Crystal record: Mn3Co2Ge3 (P63/mcm)

This crystal was modelled from Mn3Fe2Ge3 (P63/mcm) by replacing Fe by Co.

Method
The geometry is from PBEsol (VASP, 500 eV cutoff) under symmetry constraints. Single-point runs followed with r2SCAN (VASP). Values from the machine-learned potential MACE-MPA-0 follow a separate relaxation.

Computing times, on virtual CPUs of a shared Intel Xeon server
Method | k-points | One run
PBEsol (VASP) | 6×6×7 | not given
r2SCAN (VASP) | 6×6×7 | not given
MACE-MPA-0 | n/a | under 1 s on 1 CPU
PBEsol+DMFT (w2dynamics) | 8×6×6 | 13 min on 8 CPUs
One run is the wall time to compute the 16-atom cell from scratch, at fixed geometry with those k-points, plus any analysis of its bands, orbitals and charges, which differs between methods. DMFT's k-points and times are for primitive cells, which can have fewer atoms, and one run covers its bands and all the iterations of its loop.

The formation energy's elemental references include antiferromagnetic fcc Mn. The density of states is a broadened average over interpolated bands, and can be 20% or more from the value at the Fermi level itself. Bulk Mn3Co2Ge3 was computed with parallel spins. At its relaxed geometry under PBEsol, one antiparallel start ends about 30 meV per magnetic atom higher, and no other order was tried.

Structure
data_Mn3Co2Ge3
_symmetry_space_group_name_H-M 'P63/mcm'
_symmetry_Int_Tables_number 193
_cell_length_a 6.868
_cell_length_b 6.868
_cell_length_c 4.87
_cell_angle_alpha 90
_cell_angle_beta 90
_cell_angle_gamma 120
loop_
_atom_site_label
_atom_site_fract_x
_atom_site_fract_y
_atom_site_fract_z
Mn1 0 0.2303 0.25
Co1 0.3333 0.6667 0
Ge1 0 0.5973 0.25

Properties
Property | PBEsol | MACE-MPA-0 | r2SCAN
Formation energy (eV/atom) | −0.148 | −0.184 | n/a
Spin moment per atom (μB) | 1.14 | n/a | 1.33
Volume per atom (Å³) | 12.43 | 12.84 | n/a
Bulk modulus (GPa) | n/a | 116 | n/a
Density of states within 0.4 eV of E_F (states/eV per atom) | 0.84 | n/a | 0.56

It has no band gap in PBEsol, and the states at the Fermi level are mainly Mn d and Co d. Dynamical mean-field theory (PBEsol+DMFT in w2dynamics; U = 7.3 eV and J = 0.88 eV on Co d; U = 6 eV and J = 0.76 eV on Mn d) describes the paramagnet at 600 K. Such results depend on U and J. The paramagnet is a bad metal, in which d electrons of Mn scatter too strongly to form quasiparticles, so it has no mass enhancement. It has unscreened d moments of up to 2.7 μB.

Stability
At 0 K, MACE-MPA-0 finds no imaginary vibration in a supercell of 32 atoms.